Crystal record: Cu4ZnCdO8 (F-43m)

Cu4ZnCdO8 was built from Cu2ZnO4 (Fd-3m) by replacing 50% of the Zn by Cd in an ordered pattern.

r2SCAN: meta-GGA DFT (VASP), gave the structure
HSE06: hybrid DFT (VASP), at the r2SCAN geometry
PBEsol: plane-wave DFT (VASP), relaxed for itself

Computing times, on virtual CPUs of a shared AMD EPYC server
Method | k-points | One run
r2SCAN (VASP) | 7×7×7 | not given
r2SCAN (GPAW) | 7×7×7 | 6.8 min on 8 CPUs
PBEsol (VASP) | 7×7×7 | not given
MN15-L (VASP) | 7×7×7 | not given
HSE06 (VASP) | 4×4×4 | not given
PBEsol+DMFT (w2dynamics) | 10×10×10 | not given
One run is the wall time to compute the 14-atom cell from scratch, at fixed geometry with those k-points, plus any analysis of its bands, orbitals and charges, which differs between methods. DMFT's k-points and times are for primitive cells, which can have fewer atoms, and one run covers its bands and all the iterations of its loop.

Bulk Cu4ZnCdO8 was computed with parallel spins. At its relaxed geometry under PBEsol, one antiparallel start ends about 35 meV per magnetic atom higher, and no other order was tried. That test may not hold for r2SCAN, which finds much larger moments.

Property | r2SCAN | HSE06 | PBEsol
Band gap (eV) | 0.25 | 1.32 | 0.00
Formation energy (eV/atom) | −0.859 | n/a | −0.666
Spin moment per atom (μB) | 0.57 | 0.57 | 0.46
Volume per atom (Å³) | 10.76 | n/a | 10.74

The r2SCAN gap is so narrow that the bands may be crossed or inverted. Dynamical mean-field theory (PBEsol+DMFT in w2dynamics; U = 9.4 eV and J = 0.98 eV on Cu d; a static U of 8 eV on O p) describes the paramagnet at 600 K. Such results depend on U and J, and a gap is typically 0.6 eV off. The paramagnet is an insulator, whose states are 37% Cu d just below the gap and 81% just above. It has a gap of about 2.4 eV and unscreened d moments of up to 1.6 μB.

At 0 K, the machine-learned potential SevenNet-l3i5 finds no imaginary vibration at the zone centre. Its r2SCAN energy of mixing from Cu2ZnO4 and Cu2CdO4 in the Fd-3m structure is −47 meV/atom.

The crystal is cubic (F-43m). Its primitive cell in extended XYZ format, in Å:
14
Lattice="0 4.2238 4.2238 4.2238 0 4.2238 4.2238 4.2238 0" pbc="T T T"
O 7.235 7.235 7.235
O 3.263 3.263 3.263
O 3.263 5.185 5.185
O 7.235 5.436 5.436
O 5.436 5.436 7.235
O 5.185 5.185 3.263
O 5.185 3.263 5.185
O 5.436 7.235 5.436
Cu 5.278 5.278 5.278
Cu 5.278 3.17 3.17
Cu 3.17 3.17 5.278
Cu 3.17 5.278 3.17
Cd 0 0 0
Zn 2.112 2.112 2.112